Relaxed structures: KTaO3

One point defect at a time was put into KTaO3: K vacancy; Ta vacancy. The perfect cell has 35 atoms. Its lattice was held, and the atoms relaxed.

A neutral K vacancy in KTaO3 (Pm-3m), 35-atom cell, relaxed in r2SCAN (VASP):
{"group": "R-3", "cell": {"a": 14.952, "c": 6.921}, "sites": [["K", "18f", 0.0471, 0.8093, 0.6675], ["O", "9e", 0, 0.5, 0], ["O", "18f", 0.0239, 0.4047, 0.3331], ["O", "18f", 0.024, 0.904, 0.3367], ["O", "18f", 0.0722, 0.2165, 0.9999], ["Ta", "3b", 0, 0, 0.5], ["Ta", "18f", 0.0469, 0.8111, 0.1664]]}

A neutral K vacancy in KTaO3 (Pm-3m), 35-atom cell, relaxed in PBEsol (Quantum ESPRESSO):
{"group": "R-3", "cell": {"a": 14.918, "c": 6.906}, "sites": [["K", "18f", 0.0471, 0.8095, 0.6676], ["O", "9e", 0, 0.5, 0], ["O", "18f", 0.0239, 0.4046, 0.3328], ["O", "18f", 0.024, 0.904, 0.3366], ["O", "18f", 0.0723, 0.2166, 0.9998], ["Ta", "3b", 0, 0, 0.5], ["Ta", "18f", 0.047, 0.8109, 0.1664]]}
